Relaxed structures: WS2

Hydrostatic pressure was applied to WS2. The atoms and the lattice relaxed at each pressure.

WS2 (R3m), at 1.5 GPa, relaxed in rev-vdW-DF2 (Quantum ESPRESSO):
{"group": "R3m", "cell": {"a": 3.163, "c": 18.11}, "sites": [["S", "3a", 0, 0, 0.5789], ["S", "3a", 0, 0, 0.7531], ["W", "3a", 0, 0, 0.9994]]}

WS2 (R3m), at 1.5 GPa, relaxed in LDA (GPAW):
{"group": "R3m", "cell": {"a": 3.117, "c": 17.705}, "sites": [["S", "3a", 0, 0, 0.5779], ["S", "3a", 0, 0, 0.754], ["W", "3a", 0, 0, 0.9994]]}

WS2 (R3m), at 3 GPa, relaxed in rev-vdW-DF2 (Quantum ESPRESSO):
{"group": "R3m", "cell": {"a": 3.152, "c": 17.814}, "sites": [["S", "3a", 0, 0, 0.5774], ["S", "3a", 0, 0, 0.7545], ["W", "3a", 0, 0, 0.9994]]}

WS2 (R3m), at 3 GPa, relaxed in LDA (GPAW):
{"group": "R3m", "cell": {"a": 3.108, "c": 17.428}, "sites": [["S", "3a", 0, 0, 0.2445], ["S", "3a", 0, 0, 0.4235], ["W", "3a", 0, 0, 0.0006]]}

WS2 (R3m), at 3 GPa, relaxed in r2SCAN+D3(BJ) (VASP):
{"group": "R3m", "cell": {"a": 3.15, "c": 17.856}, "sites": [["S", "3a", 0, 0, 0.2466], ["S", "3a", 0, 0, 0.4214], ["W", "3a", 0, 0, 0.0006]]}

WS2 (R3m), at 6 GPa, relaxed in rev-vdW-DF2 (Quantum ESPRESSO):
{"group": "R3m", "cell": {"a": 3.133, "c": 17.402}, "sites": [["S", "3a", 0, 0, 0.5753], ["S", "3a", 0, 0, 0.7566], ["W", "3a", 0, 0, 0.9994]]}

WS2 (R3m), at 6 GPa, relaxed in LDA (GPAW):
{"group": "R3m", "cell": {"a": 3.09, "c": 17.048}, "sites": [["S", "3a", 0, 0, 0.5744], ["S", "3a", 0, 0, 0.7575], ["W", "3a", 0, 0, 0.9994]]}

WS2 (R3m), at 6 GPa, relaxed in r2SCAN+D3(BJ) (VASP):
{"group": "R3m", "cell": {"a": 3.131, "c": 17.443}, "sites": [["S", "3a", 0, 0, 0.5765], ["S", "3a", 0, 0, 0.7554], ["W", "3a", 0, 0, 0.9994]]}
